Hf3Zn (Pmm2)

This crystal was modelled from Ti3Zn (Pmm2; itself made from Ti by substitution) by replacing Ti by Hf.

VASP relaxed the cell in PBEsol, with PBE PAW potentials (Zn, Hf_pv), a 450 eV cutoff, Gaussian smearing of 0.1 eV. A copy was also relaxed with PBE (GPAW).

Computing times, on virtual CPUs of a shared server
Method | k-points | One run
PBEsol (VASP) | 13×8×7 | not given
PBE (GPAW) | 13×8×7 | 5.9 min on 2 CPUs
revTPSS (VASP) | 13×8×7 | not given
One run is the wall time to compute the 4-atom cell from scratch, at fixed geometry with those k-points, plus any analysis of its bands, orbitals and charges, which differs between methods.

The density of states is a broadened average over interpolated bands, and can be 20% or more from the value at the Fermi level itself. The Fermi velocity is from interpolated bands, which at times puts it 10 to 20% too low.

data_Hf3Zn
_symmetry_space_group_name_H-M 'Pmm2'
_symmetry_Int_Tables_number 25
_cell_length_a 3.03
_cell_length_b 4.964
_cell_length_c 5.222
_cell_angle_alpha 90
_cell_angle_beta 90
_cell_angle_gamma 90
loop_
_atom_site_label
_atom_site_fract_x
_atom_site_fract_y
_atom_site_fract_z
Hf1 0.5 0.5 0.6794
Hf2 0 0.5 0.1713
Hf3 0.5 0 0.3166
Zn1 0 0 0.8327

Property | Method and value
Formation energy (eV/atom) | PBEsol gives 0.017, PBE gives 0.029
Volume per atom (Å³) | PBEsol gives 19.64, PBE gives 20.71
Bulk modulus (GPa) | PBEsol gives 107
Density of states at E_F (states/eV per atom) | PBEsol gives 0.88, PBE gives 0.92
Shear modulus (GPa) | PBEsol gives 40
Debye temperature from elasticity (K) | PBEsol gives 219
Highest phonon at Γ (cm⁻¹) | PBEsol gives 153
Mean Fermi velocity (10⁵ m/s) | PBEsol gives 2.2, PBE gives 2.1

It has no band gap in PBEsol, and the states at the Fermi level are mainly Hf d and Hf p. The machine-learned potential MACE-MPA-0 has no result, as its cell changes shape by over a third as it relaxes.

At 0 K, PBEsol finds no imaginary vibration at the zone centre.